Relaxed structures: LiSc

The Sc and Li atoms of LiSc were arranged in different patterns on the sites that they share. All patterns used one cell of 8 atoms, and the atoms and the lattice relaxed.

LiSc (P4/nmm), P4/nmm order with 17% unlike pairs, relaxed in PBEsol:
{"group": "P4/nmm", "origin": 2, "cell": {"a": 3.164, "c": 17.576}, "sites": [["Li", "2c", 0.25, 0.25, 0.4417], ["Li", "2c", 0.25, 0.25, 0.6726], ["Sc", "2c", 0.25, 0.25, 0.1957], ["Sc", "2c", 0.25, 0.25, 0.933]]}

LiSc (P4/nmm), P4/nmm order with 50% unlike pairs, relaxed in PBEsol:
{"group": "P4/nmm", "origin": 2, "cell": {"a": 3.356, "c": 14.753}, "sites": [["Li", "2c", 0.25, 0.25, 0.5491], ["Li", "2c", 0.25, 0.25, 0.8066], ["Sc", "2c", 0.25, 0.25, 0.0726], ["Sc", "2c", 0.25, 0.25, 0.3147]]}

LiSc (P4/mmm), relaxed in PBEsol:
{"group": "P4/mmm", "cell": {"a": 3.101, "c": 18.364}, "sites": [["Li", "2g", 0, 0, 0.372], ["Li", "2h", 0.5, 0.5, 0.2571], ["Sc", "1c", 0.5, 0.5, 0], ["Sc", "1d", 0.5, 0.5, 0.5], ["Sc", "2g", 0, 0, 0.1261]]}

LiSc (P4mm), relaxed in PBEsol:
{"group": "P4mm", "cell": {"a": 3.277, "c": 15.895}, "sites": [["Li", "1a", 0, 0, 0.7339], ["Li", "1b", 0.5, 0.5, 0.3759], ["Li", "1b", 0.5, 0.5, 0.6232], ["Li", "1b", 0.5, 0.5, 0.8476], ["Sc", "1a", 0, 0, 0.2581], ["Sc", "1a", 0, 0, 0.4916], ["Sc", "1a", 0, 0, 0.9841], ["Sc", "1b", 0.5, 0.5, 0.1197]]}
